Monoclinic TaNbMoS6 from first principles

The starting structure is that of MoS2 (R-3m), with 1/3 of the Mo replaced by Ta and 1/3 of the Mo replaced by Nb in one ordered arrangement.

r2SCAN+D3(BJ): meta-GGA DFT (VASP), gave the structure
rev-vdW-DF2: plane-wave DFT (Quantum ESPRESSO), relaxed for itself

Computing times, on virtual CPUs of a shared Intel Xeon server
Method | k-points | One run
r2SCAN+D3(BJ) (VASP) | 10×10×10 | not given
r2SCAN+D3(BJ) (GPAW) | 10×10×10 | 36 min on 8 CPUs
rev-vdW-DF2 (Quantum ESPRESSO) | 10×10×10 | not given
TASK (VASP) | 10×10×10 | not given
SCAN (GPAW) | 10×10×10 | 35 min on 8 CPUs
One run is the wall time to compute the 9-atom cell from scratch, at fixed geometry with those k-points, plus any analysis of its bands, orbitals and charges, which differs between methods.

A machine-learned potential finds that this structure, once disturbed, distorts and gains at least 7 meV per atom. The formation energy's elemental references include the S8 molecule. The density of states is a broadened average over interpolated bands, and can be 20% or more from the value at the Fermi level itself.

Formation energy (eV/atom): r2SCAN+D3(BJ) gives −1.129, rev-vdW-DF2 gives −1.078
Volume per atom (Å³): r2SCAN+D3(BJ) gives 19.36, rev-vdW-DF2 gives 19.20
Density of states at E_F (states/eV per atom): r2SCAN+D3(BJ) gives 0.26, rev-vdW-DF2 gives 0.34

It has no band gap in r2SCAN+D3(BJ), and the states at the Fermi level are mainly Mo d and S p. With 14×14×14 k-points in place of 10×10×10, r2SCAN+D3(BJ) gives a density of states at E_F of 0.30 states/eV per atom.

The crystal is monoclinic (Cm). Its primitive cell in JSON:
{"lattice_angstrom": [[0.0, -3.3568, 0.0], [-6.1014, 1.6784, -0.0501], [-1.2056, 1.6784, -8.5192]], "species": ["S", "S", "S", "S", "S", "S", "Nb", "Mo", "Ta"], "fractional": [[0.6535, 0.2239, 0.0831], [0.0118, 0.7729, 0.2507], [0.3403, 0.2633, 0.4172], [0.6694, 0.7439, 0.595], [0.0012, 0.2663, 0.7362], [0.323, 0.7293, 0.9167], [0.9802, 0.9957, 0.9647], [0.339, 0.0028, 0.6751], [0.6815, 0.0018, 0.3612]]}